Relaxed structures from a DFT study of Si on Te's site in Sb2Te3 (R-3m)

They can include metastable forms and reference structures, such as a clean host or a free molecule. Learned potentials proposed many of the starting structures, and made any amorphous part.

A periodic cell (Sb20SiTe29, charge -2), relaxed in r2SCAN+rVV10:
50
Lattice="10.7161 -3.7122 0 -4.2864 2.4748 -10.3073 0 14.8487 0" pbc="T T T"
Te 4.289 2.479 -10.298
Te -2.126 6.2 -10.304
Sb 6.422 1.051 -8.576
Sb -2.346 16.205 -8.598
Sb 4.413 12.467 -8.538
Sb 2.117 8.691 -8.366
Sb 2.118 1.207 -8.272
Sb 0.01 4.947 -8.334
Sb 4.333 4.945 -8.284
Sb -2.153 8.654 -8.315
Sb 6.448 8.683 -8.345
Sb 0.038 12.388 -8.278
Te 4.315 0 -6.694
Te -2.185 3.705 -6.704
Te 6.428 3.679 -6.683
Te 2.191 11.169 -6.687
Te 6.415 11.199 -6.711
Te -0.053 14.876 -6.682
Te 2.129 3.726 -6.596
Te -0.024 7.435 -6.628
Te 4.261 7.469 -6.622
Te -2.16 11.173 -6.614
Te 8.605 2.434 -3.71
Te 2.177 6.141 -3.701
Te 6.472 6.183 -3.7
Te 4.309 9.889 -3.717
Te 6.491 -1.265 -3.622
Te 0.016 2.405 -3.6
Te 4.256 2.443 -3.644
Te 0.016 9.94 -3.634
Te 8.621 9.918 -3.609
Te 2.118 13.618 -3.61
Sb 6.378 1.237 -2.044
Sb -0.019 4.927 -1.981
Sb 4.313 4.912 -1.98
Sb 8.597 4.963 -2.023
Sb 2.098 8.674 -2.033
Sb 6.426 8.669 -1.992
Sb 4.294 12.411 -2.032
Sb 8.736 -2.564 -1.724
Sb 1.967 1.132 -1.728
Sb -0.008 12.59 -1.718
Si 10.71 -3.706 -0.002
Te 4.308 -0.003 -0.006
Te 6.44 3.708 -0.006
Te 0.007 7.426 -0.005
Te 4.288 7.429 -0.005
Te 8.57 7.412 -0.014
Te 2.148 11.137 -0.017
Te 6.418 11.141 -0.001

A periodic cell (Sb20SiTe29), relaxed in r2SCAN+rVV10:
50
Lattice="10.7161 -3.7122 0 -4.2864 2.4748 -10.3073 0 14.8487 0" pbc="T T T"
Te 0.151 2.404 -10.26
Te -2.063 6.165 -10.267
Te 6.433 6.208 -10.253
Te 4.312 9.947 -10.292
Te 2.026 13.554 -10.267
Te 4.241 2.478 -10.24
Sb 6.452 1.085 -8.713
Sb 2.172 8.637 -8.453
Sb -0.15 12.289 -8.433
Sb 0.08 4.932 -8.3
Sb 4.349 4.923 -8.269
Sb 6.384 8.67 -8.3
Sb -2.118 16.115 -8.325
Sb 2.192 1.204 -8.21
Sb -2.139 8.586 -8.249
Sb 4.263 12.391 -8.207
Te 6.464 3.631 -6.668
Te -2.127 3.709 -6.684
Te 2.147 11.165 -6.689
Te -0.161 14.863 -6.679
Te 0.047 7.429 -6.634
Te 4.251 7.433 -6.618
Te -2.206 11.129 -6.598
Te 6.384 11.168 -6.581
Te 4.336 0.039 -6.549
Te 2.137 3.671 -6.539
Te 6.239 -1.211 -3.845
Te 4.457 2.533 -3.779
Te 8.708 2.476 -3.655
Te 2.142 6.088 -3.659
Te 6.502 6.181 -3.705
Te 4.284 9.832 -3.695
Te 2.124 13.617 -3.695
Te 8.492 9.935 -3.649
Te 0.048 9.979 -3.634
Te 0.021 2.24 -3.245
Sb 6.467 1.252 -2.167
Sb 4.386 4.906 -2.069
Sb 2.085 8.686 -2.016
Sb 4.239 12.326 -2.021
Sb 0.02 4.946 -1.87
Sb 8.662 5.014 -1.947
Sb 6.369 8.608 -1.945
Sb -0.071 12.861 -1.894
Sb 8.245 -2.522 -1.82
Sb 2.415 1.082 -1.757
Si -0.031 0.635 -0.816
Te 6.47 3.675 -0.021
Te 4.264 7.369 -0.006
Te 2.096 11.114 -0.031

A periodic cell (Sb20SiTe29, charge -2), relaxed in r2SCAN+rVV10:
50
Lattice="10.7161 -3.7122 0 -4.2864 2.4748 -10.3073 0 14.8487 0" pbc="T T T"
Te 6.42 -1.22 -10.269
Te 0.008 2.474 -10.282
Te 4.284 2.462 -10.293
Te 2.138 6.127 -10.292
Te -2.141 6.174 -10.289
Te -4.272 9.918 -10.283
Te 0.009 9.884 -10.295
Te -2.118 13.641 -10.276
Te 2.16 13.61 -10.28
Sb 4.3 4.946 -8.36
Sb 2.16 8.56 -8.374
Sb 0.04 12.397 -8.355
Sb -2.184 16.132 -8.399
Sb 2.133 1.215 -8.276
Sb 6.41 1.222 -8.32
Sb -0.006 4.89 -8.313
Sb -2.133 8.658 -8.298
Sb 6.502 8.745 -8.304
Sb 4.271 12.377 -8.312
Te 2.128 11.12 -6.654
Te 4.292 0.002 -6.552
Te -2.182 3.706 -6.564
Te 2.138 3.714 -6.614
Te 6.4 3.718 -6.609
Te -0.023 7.425 -6.62
Te 4.285 7.431 -6.631
Te -2.15 11.146 -6.617
Te 6.42 11.228 -6.554
Te -0.02 14.872 -6.621
Si 6.429 -1.26 -3.822
Te 4.275 2.413 -3.716
Te 8.616 2.401 -3.707
Te -0.014 2.48 -3.675
Te 4.346 9.892 -3.691
Te 8.576 9.876 -3.69
Te 2.177 13.613 -3.695
Te 2.185 6.19 -3.601
Te 6.451 6.163 -3.632
Te 0.015 9.905 -3.619
Sb 6.425 0.957 -2.257
Sb 8.335 -2.315 -2.239
Sb 4.499 12.507 -2.228
Sb 2.112 1.23 -1.959
Sb 4.303 4.91 -1.951
Sb 8.552 4.906 -1.947
Sb -0.014 4.957 -1.919
Sb 2.173 8.71 -1.935
Sb 6.444 8.687 -1.937
Sb 0.002 12.407 -1.948
Te 8.581 7.409 0

A periodic cell (Sb20SiTe29), relaxed in r2SCAN+rVV10:
50
Lattice="10.7161 -3.7122 0 -4.2864 2.4748 -10.3073 0 14.8487 0" pbc="T T T"
Te 6.425 -1.224 -10.269
Te 0.011 2.468 -10.256
Te 4.3 2.461 -10.272
Te 2.136 6.128 -10.277
Te -2.13 6.193 -10.267
Te 6.433 6.213 -10.252
Te 0 9.903 -10.282
Te 4.279 9.894 -10.288
Te -2.161 13.647 -10.25
Te 2.143 13.623 -10.248
Sb -2.205 16.142 -8.368
Sb 6.386 1.233 -8.299
Sb -0.039 4.865 -8.279
Sb 4.283 4.911 -8.338
Sb 2.149 8.543 -8.332
Sb 0.043 12.412 -8.329
Sb 4.228 12.381 -8.287
Sb 2.106 1.212 -8.203
Sb -2.15 8.659 -8.225
Sb 6.48 8.743 -8.223
Te 2.127 3.698 -6.565
Te 6.398 3.711 -6.583
Te -0.035 7.395 -6.59
Te 4.262 7.406 -6.604
Te 2.102 11.142 -6.614
Te -2.161 11.183 -6.559
Te -0.019 14.867 -6.564
Te 4.314 -0.004 -6.508
Te -2.206 3.711 -6.534
Te 6.398 11.281 -6.507
Si 6.447 -1.265 -3.887
Te 4.325 2.424 -3.711
Te 8.611 2.433 -3.692
Te 0.041 2.469 -3.689
Te 4.325 9.916 -3.693
Te 8.565 9.887 -3.711
Te 2.181 13.598 -3.718
Te 2.172 6.202 -3.581
Te 6.442 6.212 -3.614
Te -0.005 9.904 -3.623
Sb 8.408 -2.363 -2.356
Sb 6.438 0.997 -2.318
Sb 4.502 12.493 -2.309
Sb 2.147 1.217 -1.909
Sb 8.547 4.948 -1.926
Sb -0.02 4.97 -1.857
Sb 4.319 4.958 -1.917
Sb 2.17 8.714 -1.926
Sb 6.441 8.696 -1.88
Sb 0.039 12.374 -1.938

A periodic cell (Sb20SiTe29, charge -1, atomic moments summing to 0.6 μB), relaxed in r2SCAN+rVV10:
50
Lattice="10.7161 -3.7122 0 -4.2864 2.4748 -10.3073 0 14.8487 0" pbc="T T T"
Te 6.439 -1.234 -10.281
Te 0.012 2.466 -10.278
Te 4.302 2.457 -10.297
Te 2.144 6.124 -10.293
Te -2.126 6.178 -10.293
Te -4.27 9.92 -10.279
Te 0.014 9.887 -10.296
Te -2.124 13.64 -10.268
Te 2.163 13.61 -10.274
Sb 4.3 4.929 -8.354
Sb 2.161 8.551 -8.369
Sb -2.178 16.129 -8.383
Sb 2.129 1.213 -8.258
Sb 6.407 1.22 -8.334
Sb -0.019 4.872 -8.304
Sb -2.135 8.651 -8.276
Sb 6.503 8.74 -8.274
Sb 0.043 12.394 -8.348
Sb 4.267 12.374 -8.305
Te 4.309 0 -6.55
Te -2.19 3.702 -6.557
Te 2.14 3.705 -6.6
Te 6.409 3.71 -6.61
Te -0.024 7.403 -6.62
Te 4.282 7.415 -6.632
Te 2.129 11.123 -6.645
Te -2.147 11.155 -6.596
Te -0.007 14.866 -6.601
Te 6.422 11.247 -6.536
Si 6.461 -1.276 -3.84
Te 4.316 2.411 -3.726
Te 8.619 2.411 -3.707
Te 0.022 2.469 -3.692
Te 4.352 9.897 -3.696
Te 8.584 9.87 -3.708
Te 2.195 13.594 -3.719
Te 2.187 6.193 -3.606
Te 6.459 6.186 -3.637
Te 0.018 9.895 -3.63
Sb 8.395 -2.356 -2.276
Sb 6.442 0.976 -2.287
Sb 4.513 12.488 -2.262
Sb 2.139 1.216 -1.953
Sb 4.323 4.932 -1.953
Sb 0.034 12.385 -1.96
Sb 8.559 4.919 -1.942
Sb -0.006 4.955 -1.907
Sb 2.184 8.709 -1.939
Sb 6.456 8.684 -1.918
Te 8.589 7.406 0

A periodic cell (Sb38SiTe56, charge -2), relaxed in r2SCAN+rVV10:
95
Lattice="-4.2864 9.8991 -10.3073 -15.0026 3.7122 0 -4.2864 12.3739 10.3073" pbc="T T T"
Sb -17.335 12.462 -8.601
Sb -8.601 12.383 -8.36
Sb -12.906 12.318 -8.295
Te -6.392 11.117 -6.752
Te -17.195 14.822 -6.754
Te -4.29 7.481 -6.748
Te -15.04 11.156 -6.692
Te -12.862 14.838 -6.658
Te -8.575 14.842 -6.653
Te -10.69 11.127 -6.645
Te -6.42 6.206 -3.667
Te -12.858 9.895 -3.66
Te -8.544 9.909 -3.66
Te -12.843 17.342 -3.652
Te -10.749 6.18 -3.649
Te -17.14 9.897 -3.647
Te -4.269 9.906 -3.626
Te -14.991 13.614 -3.634
Te -10.716 13.599 -3.645
Te -6.421 13.601 -3.644
Te -17.133 17.331 -3.634
Te -8.568 17.364 -3.623
Sb -4.306 4.908 -1.987
Sb -8.62 5.001 -2.031
Sb -10.703 8.614 -2.048
Sb -14.985 8.664 -1.978
Sb -17.134 12.378 -1.957
Sb -14.972 16.091 -1.957
Sb -10.645 16.116 -2.017
Sb -6.455 16.111 -2.014
Sb -12.836 19.826 -1.97
Sb -6.399 8.662 -1.946
Sb -12.835 12.394 -1.928
Sb -8.575 12.363 -1.941
Sb -19.269 16.127 -1.945
Sb -17.128 19.818 -1.936
Sb -13.06 4.829 -1.679
Sb -8.565 20.003 -1.698
Te -10.684 3.702 0.008
Te -6.434 3.72 -0.013
Te -2.154 3.74 0
Te -12.845 7.445 0.006
Te -8.568 7.424 -0.007
Te -4.285 7.425 0.004
Te -15 11.135 0.015
Te -10.713 11.139 0.006
Te -6.428 11.139 0.006
Te -17.137 14.85 0
Te -12.854 14.843 0
Te -8.569 14.853 -0.009
Te -10.726 18.541 -0.004
Te -19.281 18.566 0.002
Te -15 18.562 0.003
Te -21.416 22.251 0.001
Te -17.139 22.27 0.013
Te -12.888 22.284 -0.009
Si -8.581 22.269 0.002
Sb -15.028 5.982 1.709
Sb -10.576 21.129 1.741
Sb -6.446 6.169 1.936
Sb -14.99 13.619 1.942
Sb -10.735 13.579 1.927
Sb -17.171 17.326 1.944
Sb -10.742 6.159 1.971
Sb -17.118 9.878 2.02
Sb -12.927 9.865 2.013
Sb -8.6 9.892 1.958
Sb -4.297 9.86 1.953
Sb -6.436 13.61 1.958
Sb -8.592 17.317 1.979
Sb -12.866 17.356 2.035
Sb -14.973 20.996 2.011
Sb -19.272 21.083 1.993
Te -15.003 8.616 3.624
Te -6.433 8.659 3.638
Te -12.851 12.384 3.647
Te -8.574 12.37 3.636
Te -19.295 16.086 3.63
Te -12.796 19.827 3.624
Te -10.726 8.644 3.653
Te -17.143 12.387 3.655
Te -15.016 16.083 3.662
Te -10.71 16.09 3.659
Te -6.429 16.093 3.651
Te -17.139 19.785 3.668
Te -12.878 14.862 6.638
Te -14.996 11.142 6.651
Te -10.708 11.151 6.66
Te -8.533 14.828 6.698
Te -6.38 11.165 6.755
Te -17.188 14.872 6.759
Te -19.285 18.505 6.756
Sb -14.987 13.611 8.346
Sb -10.68 13.669 8.3
Sb -6.268 13.53 8.596

A periodic cell (Sb38SiTe56, charge -2), relaxed in r2SCAN+rVV10:
95
Lattice="-4.2864 9.8991 -10.3073 -15.0026 3.7122 0 -4.2864 12.3739 10.3073" pbc="T T T"
Sb -17.33 12.47 -8.579
Sb -12.901 12.335 -8.279
Sb -8.586 12.389 -8.339
Te -4.287 7.478 -6.71
Te -6.391 11.114 -6.718
Te -17.189 14.82 -6.713
Te -10.697 11.13 -6.608
Te -15.032 11.156 -6.647
Te -12.866 14.843 -6.617
Te -8.573 14.839 -6.609
Te -10.745 6.169 -3.669
Te -6.416 6.202 -3.702
Te -17.141 9.895 -3.699
Te -12.856 9.892 -3.704
Te -8.549 9.905 -3.692
Te -4.274 9.902 -3.673
Te -14.994 13.612 -3.679
Te -10.715 13.602 -3.684
Te -6.42 13.594 -3.692
Te -17.134 17.329 -3.677
Te -12.838 17.335 -3.694
Te -8.563 17.363 -3.666
Sb -10.716 8.613 -2.063
Sb -4.31 4.902 -2.013
Sb -8.616 4.989 -2.043
Sb -14.997 8.655 -2.004
Sb -6.411 8.654 -1.963
Sb -17.149 12.367 -1.986
Sb -12.848 12.384 -1.95
Sb -8.582 12.357 -1.963
Sb -19.284 16.113 -1.971
Sb -14.985 16.089 -1.979
Sb -10.655 16.111 -2.031
Sb -6.464 16.103 -2.042
Sb -17.14 19.814 -1.955
Sb -12.841 19.816 -1.986
Sb -13.051 4.836 -1.711
Sb -8.574 19.997 -1.728
Te -10.689 3.713 0.002
Te -6.429 3.715 -0.01
Te -2.148 3.735 0.001
Te -12.843 7.445 -0.002
Te -8.565 7.425 -0.004
Te -4.285 7.426 0.005
Te -15.002 11.136 0.015
Te -10.712 11.142 0.008
Te -6.431 11.139 0.005
Te -17.135 14.849 0
Te -12.855 14.842 0.001
Te -8.566 14.851 -0.009
Te -10.727 18.54 0.003
Te -19.283 18.564 0
Te -15.002 18.562 0.003
Te -21.421 22.254 -0.001
Te -17.145 22.274 0.014
Te -12.884 22.276 -0.005
Sb -15.015 5.986 1.736
Sb -10.575 21.128 1.759
Sb -10.736 6.168 1.985
Sb -6.436 6.173 1.955
Sb -17.11 9.884 2.048
Sb -12.915 9.866 2.028
Sb -8.585 9.894 1.981
Sb -4.285 9.873 1.977
Sb -14.985 13.625 1.965
Sb -10.722 13.59 1.951
Sb -6.421 13.619 1.989
Sb -17.16 17.334 1.964
Sb -8.577 17.326 2.004
Sb -14.974 21.009 2.027
Sb -19.268 21.091 2.02
Sb -12.854 17.357 2.055
Te -15.007 8.618 3.667
Te -10.728 8.65 3.695
Te -6.431 8.658 3.682
Te -17.147 12.392 3.7
Te -12.852 12.38 3.685
Te -8.569 12.373 3.683
Te -19.289 16.088 3.678
Te -15.015 16.089 3.696
Te -10.711 16.093 3.704
Te -6.428 16.095 3.704
Te -17.144 19.789 3.703
Te -12.81 19.83 3.652
Te -14.999 11.146 6.608
Te -10.706 11.145 6.618
Te -12.874 14.861 6.6
Te -6.384 11.166 6.712
Te -8.542 14.831 6.654
Te -17.188 14.875 6.722
Te -19.288 18.509 6.714
Sb -15.003 13.606 8.327
Sb -10.688 13.654 8.281
Sb -6.269 13.522 8.572
Si -4.289 12.374 10.305

A periodic cell (Sb20SiTe29, charge -2), relaxed in HSE06:
50
Lattice="10.7161 -3.7122 0 -4.2864 2.4748 -10.3073 0 14.8487 0" pbc="T T T"
Te 4.302 2.473 -10.298
Te -2.128 6.195 -10.302
Te 2.138 13.617 -10.305
Sb 6.418 1.046 -8.584
Sb -2.345 16.2 -8.605
Sb 4.413 12.466 -8.548
Sb 2.117 8.694 -8.368
Sb 6.452 8.682 -8.352
Sb 2.115 1.198 -8.278
Sb 0.011 4.945 -8.341
Sb 4.34 4.939 -8.289
Sb -2.16 8.648 -8.321
Sb 0.042 12.391 -8.284
Te 4.313 -0.011 -6.728
Te -2.186 3.696 -6.743
Te 6.432 3.708 -6.694
Te -0.025 7.435 -6.661
Te 4.273 7.456 -6.663
Te -2.15 11.17 -6.652
Te 2.155 11.161 -6.706
Te 6.415 11.198 -6.747
Te -0.01 14.849 -6.697
Te 2.133 3.715 -6.636
Te 8.597 2.442 -3.672
Te 2.168 6.152 -3.659
Te 6.473 6.185 -3.666
Te 4.306 9.9 -3.679
Te 6.456 -1.245 -3.606
Te 0.013 2.411 -3.568
Te 4.3 2.458 -3.626
Te 0.016 9.907 -3.625
Te 8.621 9.924 -3.569
Te 2.124 13.627 -3.58
Sb 6.374 1.235 -2.036
Sb -0.025 4.93 -1.973
Sb 4.312 4.908 -1.975
Sb 8.602 4.968 -2.017
Sb 2.091 8.681 -2.026
Sb 6.42 8.673 -1.983
Sb 4.294 12.42 -2.029
Sb 8.731 -2.561 -1.718
Sb 1.962 1.133 -1.72
Sb -0.003 12.595 -1.713
Si 10.711 -3.705 -0.003
Te 4.298 -0.005 -0.007
Te 6.435 3.711 -0.006
Te 0.005 7.425 -0.005
Te 4.293 7.427 -0.001
Te 8.569 7.419 -0.015
Te 2.135 11.142 -0.016

A periodic cell (Sb20SiTe29, charge -1, net moment 1 μB), relaxed in HSE06:
50
Lattice="10.7161 -3.7122 0 -4.2864 2.4748 -10.3073 0 14.8487 0" pbc="T T T"
Te 4.3 2.475 -10.304
Te -2.132 6.198 -10.302
Te 0.008 9.906 -10.3
Te 2.139 13.622 -10.303
Sb 6.411 1.041 -8.583
Sb -2.337 16.179 -8.584
Sb 4.398 12.452 -8.511
Sb 2.101 8.681 -8.363
Sb 2.111 1.194 -8.259
Sb -0.01 4.935 -8.333
Sb 4.327 4.935 -8.274
Sb -2.174 8.645 -8.302
Sb 6.444 8.675 -8.346
Sb 0.031 12.38 -8.265
Te 4.307 -0.001 -6.708
Te -2.191 3.696 -6.732
Te 6.422 3.706 -6.674
Te 4.274 7.452 -6.651
Te 2.159 11.156 -6.693
Te 6.418 11.192 -6.727
Te -0.026 14.861 -6.677
Te 2.129 3.72 -6.62
Te -0.03 7.43 -6.646
Te -2.154 11.162 -6.636
Te 8.599 2.453 -3.688
Te 2.169 6.158 -3.676
Te 6.478 6.19 -3.68
Te 4.311 9.899 -3.697
Te 6.453 -1.243 -3.638
Te 0.009 2.419 -3.578
Te 4.295 2.472 -3.644
Te 0.025 9.906 -3.645
Te 8.626 9.925 -3.58
Te 2.123 13.629 -3.6
Sb 6.379 1.237 -2.069
Sb 4.303 12.429 -2.053
Sb -0.019 4.93 -1.984
Sb 4.329 4.914 -1.987
Sb 8.613 4.968 -2.025
Sb 2.107 8.68 -2.044
Sb 6.441 8.681 -1.993
Sb 8.744 -2.561 -1.714
Sb 1.969 1.136 -1.731
Sb 0.011 12.589 -1.723
Si 0 0.006 -0.007
Te 4.298 -0.006 -0.01
Te 6.435 3.711 -0.013
Te 0.007 7.43 -0.004
Te 8.576 7.422 -0.013
Te 2.139 11.142 -0.012

A periodic cell (Sb20SiTe29), relaxed in HSE06:
50
Lattice="10.7161 -3.7122 0 -4.2864 2.4748 -10.3073 0 14.8487 0" pbc="T T T"
Te 0.135 2.399 -10.254
Te -2.079 6.146 -10.253
Te 6.438 6.203 -10.267
Te 0.003 9.844 -10.297
Te 4.307 9.88 -10.287
Te 2.044 13.565 -10.262
Te 4.24 2.461 -10.24
Sb 6.444 1.139 -8.822
Sb 2.185 8.627 -8.502
Sb -0.181 12.28 -8.483
Sb 0.079 4.932 -8.277
Sb 4.36 4.956 -8.276
Sb 6.371 8.646 -8.323
Sb -2.115 16.158 -8.272
Sb 2.19 1.206 -8.193
Sb -2.131 8.578 -8.214
Sb 4.261 12.388 -8.123
Te 6.463 3.644 -6.709
Te -2.129 3.702 -6.699
Te 0.024 7.398 -6.651
Te 4.267 7.402 -6.656
Te 2.185 11.124 -6.709
Te -0.166 14.856 -6.721
Te 4.288 0.027 -6.555
Te 2.169 3.681 -6.572
Te -2.187 11.108 -6.644
Te 6.395 11.145 -6.588
Te 6.166 -1.203 -3.833
Te 4.5 2.547 -3.798
Te 2.15 6.062 -3.651
Te 6.511 6.212 -3.66
Te 8.712 2.428 -3.647
Te 4.288 9.84 -3.644
Te 0.04 9.931 -3.58
Te 8.5 9.951 -3.609
Te 2.113 13.613 -3.635
Te 0.025 2.243 -3.239
Sb 6.469 1.254 -2.213
Sb 4.423 4.914 -2.125
Sb 2.072 8.703 -2.004
Sb 4.232 12.332 -1.97
Sb 0.033 4.929 -1.926
Sb 8.688 5.012 -1.894
Sb 6.339 8.612 -1.897
Sb -0.092 13.006 -1.878
Sb 8.192 -2.492 -1.819
Sb 2.446 1.088 -1.749
Si -0.033 0.742 -0.895
Te 6.448 3.666 -0.002
Te 2.117 11.041 -0.009

A periodic cell (Sb20SiTe29, charge -2), relaxed in DD-RSH-CAM:
50
Lattice="10.7161 -3.7122 0 -4.2864 2.4748 -10.3073 0 14.8487 0" pbc="T T T"
Te 4.295 2.477 -10.297
Te -2.128 6.198 -10.302
Te 2.133 13.617 -10.305
Sb 6.419 1.049 -8.577
Sb -2.341 16.198 -8.598
Sb 4.412 12.465 -8.54
Sb 2.119 8.693 -8.36
Sb 2.118 1.202 -8.27
Sb 0.01 4.946 -8.331
Sb 4.338 4.94 -8.281
Sb -2.159 8.651 -8.312
Sb 6.451 8.683 -8.343
Sb 0.039 12.391 -8.277
Te 4.314 -0.01 -6.694
Te -2.187 3.696 -6.709
Te 6.43 3.692 -6.669
Te 2.164 11.163 -6.676
Te 6.416 11.2 -6.713
Te -0.028 14.859 -6.673
Te 2.13 3.718 -6.599
Te -0.025 7.437 -6.626
Te 4.268 7.46 -6.625
Te -2.155 11.172 -6.617
Te 8.6 2.439 -3.707
Te 4.287 2.452 -3.654
Te 2.172 6.149 -3.697
Te 6.473 6.182 -3.7
Te 4.309 9.896 -3.716
Te 6.471 -1.254 -3.633
Te 0.014 2.409 -3.601
Te 0.017 9.925 -3.65
Te 8.623 9.922 -3.603
Te 2.123 13.627 -3.614
Sb 6.377 1.234 -2.043
Sb -0.023 4.929 -1.981
Sb 4.31 4.91 -1.983
Sb 8.601 4.966 -2.025
Sb 2.094 8.68 -2.035
Sb 6.421 8.672 -1.992
Sb 4.293 12.416 -2.036
Sb 8.731 -2.561 -1.725
Sb 1.969 1.135 -1.731
Sb -0.002 12.59 -1.721
Si 10.712 -3.705 -0.003
Te 4.302 -0.005 -0.006
Te 6.438 3.709 -0.007
Te 0.005 7.425 -0.005
Te 4.289 7.429 -0.001
Te 8.569 7.417 -0.016
Te 2.142 11.139 -0.017

A periodic cell (Sb20SiTe29, charge -1, net moment 1 μB), relaxed in DD-RSH-CAM:
50
Lattice="10.7161 -3.7122 0 -4.2864 2.4748 -10.3073 0 14.8487 0" pbc="T T T"
Te 4.293 2.479 -10.303
Te -2.132 6.2 -10.301
Te 0.005 9.907 -10.301
Te 2.135 13.622 -10.304
Sb 6.411 1.043 -8.576
Sb -2.334 16.178 -8.576
Sb 4.396 12.452 -8.505
Sb 2.103 8.681 -8.354
Sb 2.113 1.197 -8.252
Sb -0.01 4.937 -8.324
Sb 4.325 4.937 -8.267
Sb -2.173 8.647 -8.293
Sb 6.442 8.677 -8.338
Sb 0.029 12.38 -8.258
Te 4.308 -0.001 -6.673
Te -2.193 3.696 -6.699
Te 6.42 3.69 -6.651
Te 2.165 11.158 -6.662
Te 6.417 11.194 -6.694
Te -0.043 14.869 -6.652
Te 2.126 3.721 -6.586
Te -0.03 7.432 -6.613
Te 4.269 7.456 -6.615
Te -2.159 11.164 -6.602
Te 6.47 -1.253 -3.663
Te 4.283 2.465 -3.671
Te 8.603 2.451 -3.721
Te 2.173 6.155 -3.712
Te 6.478 6.189 -3.712
Te 0.026 9.924 -3.668
Te 4.313 9.898 -3.732
Te 0.011 2.416 -3.612
Te 8.628 9.924 -3.613
Te 2.122 13.629 -3.636
Sb 6.383 1.236 -2.075
Sb 2.11 8.678 -2.052
Sb 4.302 12.425 -2.06
Sb -0.016 4.929 -1.991
Sb 4.327 4.915 -1.994
Sb 8.613 4.967 -2.032
Sb 6.441 8.68 -2.001
Sb 8.743 -2.56 -1.723
Sb 1.976 1.14 -1.743
Sb 0.012 12.587 -1.732
Si 0 0.006 -0.007
Te 4.301 -0.005 -0.009
Te 6.438 3.709 -0.013
Te 0.007 7.43 -0.004
Te 8.575 7.42 -0.014
Te 2.144 11.139 -0.014

A periodic cell (Sb20SiTe29), relaxed in DD-RSH-CAM:
50
Lattice="10.7161 -3.7122 0 -4.2864 2.4748 -10.3073 0 14.8487 0" pbc="T T T"
Te 0.146 2.405 -10.257
Te -2.076 6.152 -10.266
Te 6.43 6.2 -10.26
Te -0.019 9.854 -10.302
Te 4.315 9.932 -10.296
Te 2.023 13.56 -10.266
Te 4.25 2.463 -10.236
Sb 6.441 1.098 -8.716
Sb 2.173 8.632 -8.46
Sb -0.153 12.287 -8.433
Sb 0.081 4.929 -8.296
Sb 4.358 4.928 -8.272
Sb 6.387 8.664 -8.305
Sb -2.112 16.118 -8.314
Sb 2.189 1.204 -8.209
Sb -2.143 8.586 -8.244
Sb 4.26 12.391 -8.204
Te 6.453 3.62 -6.671
Te -2.143 3.722 -6.708
Te 2.152 11.158 -6.699
Te -0.159 14.852 -6.703
Te 2.155 3.679 -6.556
Te 0.043 7.424 -6.64
Te 4.254 7.432 -6.623
Te -2.208 11.125 -6.595
Te 6.382 11.167 -6.576
Te 4.327 0.039 -6.548
Te 6.219 -1.201 -3.848
Te 4.475 2.538 -3.798
Te 2.146 6.086 -3.657
Te 6.513 6.197 -3.706
Te 4.289 9.837 -3.692
Te 8.487 9.938 -3.654
Te 2.141 13.617 -3.69
Te 8.708 2.469 -3.64
Te 0.04 9.983 -3.608
Te 0.029 2.241 -3.234
Sb 6.463 1.253 -2.165
Sb 4.397 4.911 -2.071
Sb 2.087 8.689 -2.015
Sb 4.242 12.328 -2.014
Sb 0.021 4.937 -1.88
Sb 8.654 5.009 -1.94
Sb 6.366 8.612 -1.938
Sb -0.073 12.883 -1.897
Sb 8.24 -2.523 -1.824
Sb 2.417 1.083 -1.759
Si -0.032 0.642 -0.803
Te 6.469 3.671 -0.012
Te 2.1 11.106 -0.025
